Relaxed structures: IrRhCu6

Biaxial strain was applied to IrRhCu6 in the (0001) plane. Positive strain is tensile. The atoms and the rest of the lattice relaxed, so that the only stress is the imposed one.

IrRhCu6 (P-6m2), +0.8% biaxial strain in the (0001) plane, relaxed in PBEsol (VASP):
{"group": "P-6m2", "cell": {"a": 5.207, "c": 4.155}, "sites": [["Cu", "3j", 0.3382, 0.1691, 0], ["Cu", "3k", 0.5014, 0.0029, 0.5], ["Ir", "1c", "1/3", "2/3", 0], ["Rh", "1b", 0, 0, 0.5]]}

IrRhCu6 (P-6m2), +1.6% biaxial strain in the (0001) plane, relaxed in PBEsol (VASP):
{"group": "P-6m2", "cell": {"a": 5.249, "c": 4.13}, "sites": [["Cu", "3j", 0.3386, 0.1693, 0], ["Cu", "3k", 0.5015, 0.003, 0.5], ["Ir", "1c", "1/3", "2/3", 0], ["Rh", "1b", 0, 0, 0.5]]}

IrRhCu6 (P-6m2), +2.4% biaxial strain in the (0001) plane, relaxed in PBEsol (VASP):
{"group": "P-6m2", "cell": {"a": 5.29, "c": 4.104}, "sites": [["Cu", "3j", 0.339, 0.1695, 0], ["Cu", "3k", 0.5016, 0.0031, 0.5], ["Ir", "1c", "1/3", "2/3", 0], ["Rh", "1b", 0, 0, 0.5]]}

IrRhCu6 (P-6m2), +2.4% biaxial strain in the (0001) plane, other dimensions held, relaxed in PBEsol (VASP):
{"group": "P-6m2", "cell": {"a": 5.29, "c": 4.181}, "sites": [["Cu", "3j", 0.3377, 0.1688, 0], ["Cu", "3k", 0.5007, 0.0014, 0.5], ["Ir", "1c", "1/3", "2/3", 0], ["Rh", "1b", 0, 0, 0.5]]}
